Relaxed structures: YAs

In YAs, every As atom was replaced by P, Sb or Bi. Each began in the structure of YAs, and the atoms and the lattice relaxed within its symmetry.

YP (Fm-3m), held on the lattice of YAs, relaxed in PBE (VASP):
{"group": "Fm-3m", "cell": {"a": 5.826}, "sites": [["P", "4b", 0, 0, 0.5], ["Y", "4a", 0, 0, 0]]}
